Relaxed structures: SnGeTe2

Films of SnGeTe2 with (110) faces were cut to different thicknesses. Each has the bulk's composition, and bare surfaces. Indices refer to the conventional cell of the ordered crystal (P4/mmm). On the cubic axes of the simpler crystal in which Ge and Sn aren't told apart, (110) is of the type {100}. The in-plane lattice was held at the bulk's, and all atoms relaxed.

The (110) surface of SnGeTe2 (P4/mmm), 9.1 Å film, relaxed in PBEsol (GPAW):
12
Lattice="6.0982 0 0 0 6.0942 0 0 0 19.0942" pbc="T T F"
Sn 3.049 0 6.534
Te 3.049 3.047 6.49
Te 0 0 6.657
Ge 0 3.047 6.759
Ge 0 0 9.547
Te 3.049 0 9.547
Te 0 3.047 9.547
Sn 3.049 3.047 9.547
Ge 0 3.047 12.335
Te 0 0 12.437
Sn 3.049 0 12.56
Te 3.049 3.047 12.604
